Cubic Ba4HfSn3O12 from first principles

Ba4HfSn3O12 was modelled from BaTiO3 (Amm2) by relaxing it anew from a structure of space group R3m, then replacing 75% of the Ti by Sn in an ordered pattern, then replacing Ti by Hf.

Method
VASP relaxed the cell in PBE, with PBE PAW potentials (O, Sn_d, Ba_sv, Hf_pv), a 520 eV cutoff, Gaussian smearing of 0.1 eV. A copy was also relaxed with the machine-learned potential SevenNet-0.

Computing times, on virtual CPUs of a shared server
Method | k-points | One run
PBE (VASP) | 6×6×6 | 4.6 min on 2 CPUs
SevenNet-0 | n/a | under 1 s on 1 CPU
One run is the wall time to compute the 20-atom cell from scratch, at fixed geometry with those k-points, plus any analysis of its bands, orbitals and charges, which differs between methods.

Properties
Property | Method and value
Band gap (eV) | PBE gives 1.94
Formation energy (eV/atom) | PBE gives −2.487, SevenNet-0 gives −2.540
Volume per atom (Å³) | PBE gives 14.71, SevenNet-0 gives 14.72
Bulk modulus (GPa) | SevenNet-0 gives 143

In PBE the gap is indirect; the valence edge is mainly O p.

Stability
At 0 K, SevenNet-0 finds no imaginary vibration at the zone centre.

Structure
data_Ba4HfSn3O12
_symmetry_space_group_name_H-M 'Im-3m'
_symmetry_Int_Tables_number 229
_cell_length_a 8.379
_cell_length_b 8.379
_cell_length_c 8.379
_cell_angle_alpha 90
_cell_angle_beta 90
_cell_angle_gamma 90
loop_
_atom_site_label
_atom_site_fract_x
_atom_site_fract_y
_atom_site_fract_z
O1 0 0 0.2495
O2 0 0.25 0.5
Sn1 0 0 0.5
Hf1 0 0 0
Ba1 0.25 0.25 0.25

Hf has 6 O at 2.09 Å; Sn has 6 O at 2.09 to 2.10 Å.